Relaxed structures: Cd3Hg2SeTe4

Films of Cd3Hg2SeTe4 with (100) faces were cut to different thicknesses. Each has the bulk's composition, and bare surfaces. Indices refer to the conventional cell of the ordered crystal (I-4m2). The in-plane lattice was held at the bulk's, and all atoms relaxed.

The (100) surface of Cd3Hg2SeTe4 (I-4m2), 4.6 Å film, relaxed in PBE (VASP):
20
Lattice="4.6485 0 0 0 32.5425 0 0 0 15.3242" pbc="T T F"
Te 0 17.667 6.142
Te 0 4.642 6.208
Te 0 11.157 6.185
Te 0 30.712 6.205
Se 0 24.144 6.537
Cd 2.324 9.941 7.212
Cd 2.324 16.496 7.234
Hg 2.324 3.473 7.324
Hg 2.324 29.506 7.278
Cd 2.324 23.111 7.394
Cd 0 6.84 7.93
Hg 0 13.234 8.046
Hg 0 19.744 8
Cd 0 0.225 8.09
Cd 0 26.212 8.112
Se 2.324 7.872 8.788
Te 2.324 14.441 9.119
Te 2.324 20.913 9.116
Te 2.324 27.428 9.14
Te 2.324 1.395 9.183

The (100) surface of Cd3Hg2SeTe4 (I-4m2), 7.0 Å film, relaxed in PBE (VASP):
30
Lattice="4.6485 0 0 0 32.5425 0 0 0 17.6485" pbc="T T F"
Te 0 5.086 6.286
Te 0 11.233 6.279
Te 0 17.877 6.269
Te 0 30.946 6.303
Se 0 24.337 6.473
Hg 2.324 3.684 7
Cd 2.324 9.858 7.015
Cd 2.324 16.472 6.963
Cd 2.324 23.134 6.999
Hg 2.324 29.539 7.005
Te 2.324 1.516 8.824
Cd 0 6.409 8.824
Se 2.324 7.922 8.824
Hg 0 12.559 8.824
Te 2.324 14.352 8.824
Hg 0 19.179 8.824
Te 2.324 20.968 8.824
Cd 0 25.633 8.824
Te 2.324 27.368 8.824
Cd 0 32.308 8.824
Hg 2.324 3.684 10.648
Cd 2.324 9.858 10.634
Cd 2.324 23.134 10.65
Hg 2.324 29.539 10.643
Cd 2.324 16.472 10.685
Se 0 24.337 11.176
Te 0 30.946 11.345
Te 0 5.086 11.363
Te 0 11.233 11.37
Te 0 17.877 11.38

The (100) surface of Cd3Hg2SeTe4 (I-4m2), 9.3 Å film, relaxed in PBE (VASP):
40
Lattice="4.6485 0 0 0 32.5425 0 0 0 19.9727" pbc="T T F"
Te 0 17.77 6.049
Se 0 24.43 6.244
Te 0 30.986 6.242
Te 0 11.018 6.357
Te 0 5.068 6.457
Cd 2.324 23.29 6.882
Cd 2.324 16.496 6.997
Hg 2.324 29.634 7.075
Hg 2.324 3.719 7.302
Cd 2.324 9.801 7.378
Hg 0 19.417 8.339
Cd 0 25.83 8.5
Hg 0 12.776 8.561
Te 2.324 21.101 8.659
Cd 0 32.459 8.657
Cd 0 6.48 8.912
Te 2.324 14.461 8.919
Te 2.324 27.472 8.864
Te 2.324 1.558 9.096
Se 2.324 7.931 9.224
Se 0 24.202 10.749
Te 0 17.829 10.877
Te 0 11.2 11.109
Cd 2.324 22.751 11.06
Te 0 30.733 11.054
Te 0 4.83 11.314
Cd 2.324 16.188 11.316
Hg 2.324 29.047 11.412
Cd 2.324 9.559 11.472
Hg 2.324 3.146 11.634
Cd 0 26.072 12.594
Hg 0 19.99 12.671
Hg 0 13.363 12.898
Cd 0 0.225 12.976
Cd 0 7.019 13.091
Te 2.324 21.339 13.516
Te 2.324 27.289 13.616
Se 2.324 8.159 13.728
Te 2.324 14.714 13.731
Te 2.324 1.499 13.923
